Relaxed structures: Ti2CrRh

Films of Ti2CrRh with (110) faces were cut to different thicknesses. Each has the bulk's composition, and bare surfaces. The in-plane lattice was held at the bulk's, and all atoms relaxed.

Ti2CrRh (P4/mmm), relaxed in r2SCAN (our DFT code):
{"group": "P4/mmm", "cell": {"a": 3.024, "c": 6.167}, "sites": [["Cr", "1c", 0.5, 0.5, 0], ["Rh", "1d", 0.5, 0.5, 0.5], ["Ti", "2g", 0, 0, 0.2381]]}

Ti2CrRh (P4/mmm), relaxed in vdW-DF3-opt2 (Quantum ESPRESSO):
{"group": "P4/mmm", "cell": {"a": 3.018, "c": 6.148}, "sites": [["Cr", "1c", 0.5, 0.5, 0], ["Rh", "1d", 0.5, 0.5, 0.5], ["Ti", "2g", 0, 0, 0.2377]]}

Ti2CrRh (P4/mmm), relaxed in LDA (our DFT code):
{"group": "P4/mmm", "cell": {"a": 2.975, "c": 6.056}, "sites": [["Cr", "1c", 0.5, 0.5, 0], ["Rh", "1d", 0.5, 0.5, 0.5], ["Ti", "2g", 0, 0, 0.2375]]}

Ti2CrRh (P4/mmm), relaxed in r2SCAN+rVV10 (our DFT code):
{"group": "P4/mmm", "cell": {"a": 3.016, "c": 6.15}, "sites": [["Cr", "1c", 0.5, 0.5, 0], ["Rh", "1d", 0.5, 0.5, 0.5], ["Ti", "2g", 0, 0, 0.2382]]}

The (110) surface of Ti2CrRh (P4/mmm), 4.2 Å film, relaxed in r2SCAN (our DFT code):
8
Lattice="6.1669 0 0 0 4.2773 0 0 0 15.124" pbc="T T F"
Ti 1.606 2.139 6.378
Ti 4.561 2.139 6.378
Rh 3.083 0 6.665
Cr 0 0 7.022
Cr 0 2.139 8.102
Rh 3.083 2.139 8.459
Ti 1.606 0 8.746
Ti 4.561 0 8.746

The (110) surface of Ti2CrRh (P4/mmm), 4.2 Å film, relaxed in PBEsol (GPAW):
8
Lattice="6.1248 0 0 0 4.2526 0 0 0 15.124" pbc="T T F"
Ti 1.584 2.126 6.375
Ti 4.541 2.126 6.375
Rh 3.062 0 6.669
Cr 0 0 7.007
Cr 0 2.126 8.117
Rh 3.062 2.126 8.455
Ti 1.584 0 8.749
Ti 4.541 0 8.749

The (110) surface of Ti2CrRh (P4/mmm), 4.2 Å film, relaxed in vdW-DF3-opt2 (Quantum ESPRESSO):
8
Lattice="6.1485 0 0 0 4.2681 0 0 0 15.124" pbc="T T F"
Ti 1.588 2.134 6.376
Ti 4.561 2.134 6.376
Rh 3.074 0 6.663
Cr 0 0 7.007
Cr 0 2.134 8.117
Rh 3.074 2.134 8.461
Ti 1.588 0 8.748
Ti 4.561 0 8.748

The (110) surface of Ti2CrRh (P4/mmm), 4.2 Å film, relaxed in LDA (our DFT code):
8
Lattice="6.056 0 0 0 4.207 0 0 0 15.124" pbc="T T F"
Ti 1.563 2.104 6.392
Ti 4.493 2.104 6.392
Rh 3.028 0 6.68
Cr 0 0 7.017
Cr 0 2.104 8.107
Rh 3.028 2.104 8.444
Ti 1.563 0 8.732
Ti 4.493 0 8.732

The (110) surface of Ti2CrRh (P4/mmm), 4.2 Å film, relaxed in r2SCAN+rVV10 (our DFT code):
8
Lattice="6.1497 0 0 0 4.2654 0 0 0 15.124" pbc="T T F"
Ti 1.601 2.133 6.372
Ti 4.549 2.133 6.372
Rh 3.075 0 6.668
Cr 0 0 7.019
Cr 0 2.133 8.105
Rh 3.075 2.133 8.456
Ti 1.601 0 8.752
Ti 4.549 0 8.752

The (110) surface of Ti2CrRh (P4/mmm), 6.4 Å film, spin-polarized, relaxed in r2SCAN (our DFT code):
12
Lattice="6.1669 0 0 0 4.2773 0 0 0 17.2479" pbc="T T F"
Ti 1.542 2.139 6.423
Ti 4.625 2.139 6.423
Cr 0 0 6.545
Rh 3.083 0 6.59
Ti 1.545 0 8.624
Ti 4.622 0 8.624
Cr 0 2.139 8.624
Rh 3.083 2.139 8.624
Cr 0 0 10.702
Rh 3.083 0 10.658
Ti 1.542 2.139 10.825
Ti 4.625 2.139 10.825

The (110) surface of Ti2CrRh (P4/mmm), 6.4 Å film, spin-polarized, relaxed in PBEsol (GPAW):
12
Lattice="6.1248 0 0 0 4.2526 0 0 0 17.2479" pbc="T T F"
Ti 1.495 2.126 6.473
Ti 4.63 2.126 6.473
Cr 0 0 6.581
Rh 3.062 0 6.607
Ti 1.498 0 8.624
Ti 4.627 0 8.624
Cr 0 2.126 8.624
Rh 3.062 2.126 8.624
Rh 3.062 0 10.641
Cr 0 0 10.667
Ti 1.495 2.126 10.775
Ti 4.63 2.126 10.775

The (110) surface of Ti2CrRh (P4/mmm), 6.4 Å film, spin-polarized, relaxed in LDA (our DFT code) (doubtful):
12
Lattice="6.056 0 0 0 4.207 0 0 0 17.2479" pbc="T T F"
Ti 1.47 2.104 6.515
Ti 4.586 2.104 6.515
Cr 0 0 6.622
Rh 3.028 0 6.631
Ti 1.457 0 8.624
Ti 4.598 0 8.624
Cr 0 2.104 8.624
Rh 3.028 2.104 8.624
Cr 0 0 10.626
Rh 3.028 0 10.617
Ti 1.47 2.104 10.733
Ti 4.586 2.104 10.733

The (110) surface of Ti2CrRh (P4/mmm), 6.4 Å film, spin-polarized, relaxed in r2SCAN+rVV10 (our DFT code):
12
Lattice="6.1497 0 0 0 4.2654 0 0 0 17.2479" pbc="T T F"
Ti 1.537 2.133 6.423
Ti 4.613 2.133 6.423
Cr 0 0 6.55
Rh 3.075 0 6.595
Ti 1.539 0 8.624
Ti 4.611 0 8.624
Cr 0 2.133 8.624
Rh 3.075 2.133 8.624
Cr 0 0 10.698
Rh 3.075 0 10.653
Ti 1.537 2.133 10.825
Ti 4.613 2.133 10.825

The (110) surface of Ti2CrRh (P4/mmm), 8.5 Å film, spin-polarized, relaxed in r2SCAN (our DFT code):
16
Lattice="6.1669 0 0 0 4.2773 0 0 0 19.3719" pbc="T T F"
Ti 1.582 2.139 6.386
Ti 4.585 2.139 6.386
Cr 0 0 6.498
Rh 3.083 0 6.599
Cr 0 2.139 8.525
Ti 1.506 0 8.615
Ti 4.661 0 8.615
Rh 3.083 2.139 8.598
Cr 0 0 10.847
Rh 3.083 0 10.774
Ti 1.506 2.139 10.757
Ti 4.661 2.139 10.757
Rh 3.083 2.139 12.773
Cr 0 2.139 12.874
Ti 1.582 0 12.986
Ti 4.585 0 12.986

The (110) surface of Ti2CrRh (P4/mmm), 8.5 Å film, spin-polarized, relaxed in PBEsol (GPAW):
16
Lattice="6.1248 0 0 0 4.2526 0 0 0 19.3719" pbc="T T F"
Ti 1.499 2.126 6.474
Ti 4.626 2.126 6.474
Cr 0 0 6.579
Rh 3.062 0 6.615
Ti 1.466 0 8.629
Ti 4.658 0 8.629
Cr 0 2.126 8.562
Rh 3.062 2.126 8.622
Rh 3.062 0 10.75
Ti 1.466 2.126 10.743
Ti 4.658 2.126 10.743
Cr 0 0 10.81
Cr 0 2.126 12.792
Rh 3.062 2.126 12.757
Ti 1.499 0 12.898
Ti 4.626 0 12.898

The (110) surface of Ti2CrRh (P4/mmm), 8.5 Å film, spin-polarized, relaxed in LDA (our DFT code) (doubtful):
16
Lattice="6.056 0 0 0 4.207 0 0 0 19.3719" pbc="T T F"
Ti 1.471 2.104 6.52
Ti 4.585 2.104 6.52
Cr 0 0 6.651
Rh 3.028 0 6.655
Ti 1.444 0 8.635
Ti 4.612 0 8.635
Cr 0 2.104 8.589
Rh 3.028 2.104 8.64
Rh 3.028 0 10.732
Ti 1.444 2.104 10.737
Ti 4.612 2.104 10.737
Cr 0 0 10.782
Cr 0 2.104 12.721
Rh 3.028 2.104 12.717
Ti 1.471 0 12.852
Ti 4.585 0 12.852

The (110) surface of Ti2CrRh (P4/mmm), 8.5 Å film, spin-polarized, relaxed in r2SCAN+rVV10 (our DFT code):
16
Lattice="6.1497 0 0 0 4.2654 0 0 0 19.3719" pbc="T T F"
Ti 1.576 2.133 6.389
Ti 4.574 2.133 6.389
Cr 0 0 6.506
Rh 3.075 0 6.608
Cr 0 2.133 8.528
Ti 1.5 0 8.62
Ti 4.65 0 8.62
Rh 3.075 2.133 8.602
Cr 0 0 10.844
Rh 3.075 0 10.77
Ti 1.5 2.133 10.752
Ti 4.65 2.133 10.752
Rh 3.075 2.133 12.764
Cr 0 2.133 12.866
Ti 1.576 0 12.983
Ti 4.574 0 12.983

The (110) surface of Ti2CrRh (P4/mmm), 10.6 Å film, spin-polarized, relaxed in r2SCAN (our DFT code):
20
Lattice="6.1669 0 0 0 4.2773 0 0 0 21.4959" pbc="T T F"
Ti 1.578 2.139 6.385
Ti 4.589 2.139 6.385
Cr 0 0 6.47
Rh 3.083 0 6.579
Cr 0 2.139 8.524
Ti 1.512 0 8.595
Ti 4.655 0 8.595
Rh 3.083 2.139 8.595
Cr 0 0 10.748
Rh 3.083 0 10.748
Ti 1.478 2.139 10.748
Ti 4.689 2.139 10.748
Ti 1.512 0 12.9
Ti 4.655 0 12.9
Rh 3.083 2.139 12.901
Cr 0 2.139 12.972
Rh 3.083 0 14.917
Cr 0 0 15.025
Ti 1.578 2.139 15.111
Ti 4.589 2.139 15.111

The (110) surface of Ti2CrRh (P4/mmm), 10.6 Å film, spin-polarized, relaxed in PBEsol (GPAW):
20
Lattice="6.1248 0 0 0 4.2526 0 0 0 21.4959" pbc="T T F"
Ti 1.514 2.126 6.459
Ti 4.611 2.126 6.459
Cr 0 0 6.569
Rh 3.062 0 6.61
Cr 0 2.126 8.542
Ti 1.471 0 8.624
Ti 4.653 0 8.624
Rh 3.062 2.126 8.619
Cr 0 0 10.748
Rh 3.062 0 10.748
Ti 1.447 2.126 10.748
Ti 4.678 2.126 10.748
Ti 1.471 0 12.871
Ti 4.653 0 12.871
Rh 3.062 2.126 12.876
Cr 0 2.126 12.954
Cr 0 0 14.927
Rh 3.062 0 14.886
Ti 1.514 2.126 15.037
Ti 4.611 2.126 15.037

The (110) surface of Ti2CrRh (P4/mmm), 10.6 Å film, spin-polarized, relaxed in LDA (our DFT code) (doubtful):
20
Lattice="6.056 0 0 0 4.207 0 0 0 21.4959" pbc="T T F"
Ti 1.474 2.104 6.53
Ti 4.582 2.104 6.53
Cr 0 0 6.657
Rh 3.028 0 6.665
Ti 1.443 0 8.649
Ti 4.613 0 8.649
Cr 0 2.104 8.599
Rh 3.028 2.104 8.651
Cr 0 0 10.748
Rh 3.028 0 10.748
Ti 1.433 2.104 10.748
Ti 4.623 2.104 10.748
Ti 1.443 0 12.847
Ti 4.613 0 12.847
Rh 3.028 2.104 12.845
Cr 0 2.104 12.897
Cr 0 0 14.839
Rh 3.028 0 14.831
Ti 1.474 2.104 14.966
Ti 4.582 2.104 14.966

The (110) surface of Ti2CrRh (P4/mmm), 10.6 Å film, spin-polarized, relaxed in r2SCAN+rVV10 (our DFT code):
20
Lattice="6.1497 0 0 0 4.2654 0 0 0 21.4959" pbc="T T F"
Ti 1.573 2.133 6.39
Ti 4.577 2.133 6.39
Cr 0 0 6.482
Rh 3.075 0 6.59
Cr 0 2.133 8.528
Ti 1.506 0 8.603
Ti 4.644 0 8.603
Rh 3.075 2.133 8.603
Cr 0 0 10.748
Rh 3.075 0 10.748
Ti 1.472 2.133 10.748
Ti 4.677 2.133 10.748
Ti 1.506 0 12.893
Ti 4.644 0 12.893
Rh 3.075 2.133 12.893
Cr 0 2.133 12.968
Rh 3.075 0 14.906
Cr 0 0 15.014
Ti 1.573 2.133 15.106
Ti 4.577 2.133 15.106
